Relaxed structures: Fe3PtPdNi

Films of Fe3PtPdNi with (010) faces were cut to different thicknesses. Each has the bulk's composition, and bare surfaces. Indices refer to the conventional cell of the ordered crystal (Amm2). The in-plane lattice was held at the bulk's, and all atoms relaxed.

The (010) surface of Fe3PtPdNi (Amm2), 3.7 Å film, spin-polarized, relaxed in PBEsol:
12
Lattice="3.6864 0 0 0 10.9944 0 0 0 14.8475" pbc="T T F"
Pd 1.843 7.358 6.142
Fe 0 5.372 6.346
Pt 1.843 3.506 6.595
Fe 0 9.465 6.581
Ni 1.843 0.112 6.905
Fe 0 1.673 6.862
Ni 1.843 5.609 7.943
Fe 0 7.17 7.986
Fe 0 3.968 8.267
Pt 1.843 9.003 8.252
Fe 0 10.869 8.501
Pd 1.843 1.861 8.705

The (010) surface of Fe3PtPdNi (Amm2), 5.5 Å film, spin-polarized, relaxed in PBEsol:
18
Lattice="3.6864 0 0 0 10.9944 0 0 0 16.6951" pbc="T T F"
Pd 1.843 7.276 6.436
Fe 0 1.714 6.518
Pt 1.843 3.712 6.509
Fe 0 9.331 6.553
Ni 1.843 10.988 6.628
Fe 0 5.468 6.666
Fe 0 0.001 8.348
Pd 1.843 1.802 8.348
Fe 0 3.693 8.348
Ni 1.843 5.531 8.348
Fe 0 7.292 8.348
Pt 1.843 9.146 8.348
Fe 0 5.468 10.029
Fe 0 9.331 10.142
Ni 1.843 10.988 10.068
Fe 0 1.714 10.177
Pt 1.843 3.712 10.186
Pd 1.843 7.276 10.26

The (010) surface of Fe3PtPdNi (Amm2), 7.4 Å film, spin-polarized, relaxed in PBEsol:
24
Lattice="3.6864 0 0 0 10.9944 0 0 0 18.5426" pbc="T T F"
Pd 1.843 7.273 6.432
Pt 1.843 3.644 6.525
Fe 0 9.432 6.527
Ni 1.843 0.07 6.629
Fe 0 1.686 6.561
Fe 0 5.426 6.648
Ni 1.843 5.475 8.316
Fe 0 7.29 8.261
Pt 1.843 9.201 8.296
Fe 0 0.005 8.4
Pd 1.843 1.783 8.424
Fe 0 3.686 8.356
Fe 0 5.502 10.142
Pd 1.843 7.28 10.118
Pt 1.843 3.704 10.246
Fe 0 9.184 10.186
Ni 1.843 10.972 10.227
Fe 0 1.793 10.282
Ni 1.843 5.568 11.913
Fe 0 10.923 11.895
Fe 0 3.934 12.015
Fe 0 7.183 11.981
Pt 1.843 9.141 12.018
Pd 1.843 1.776 12.11
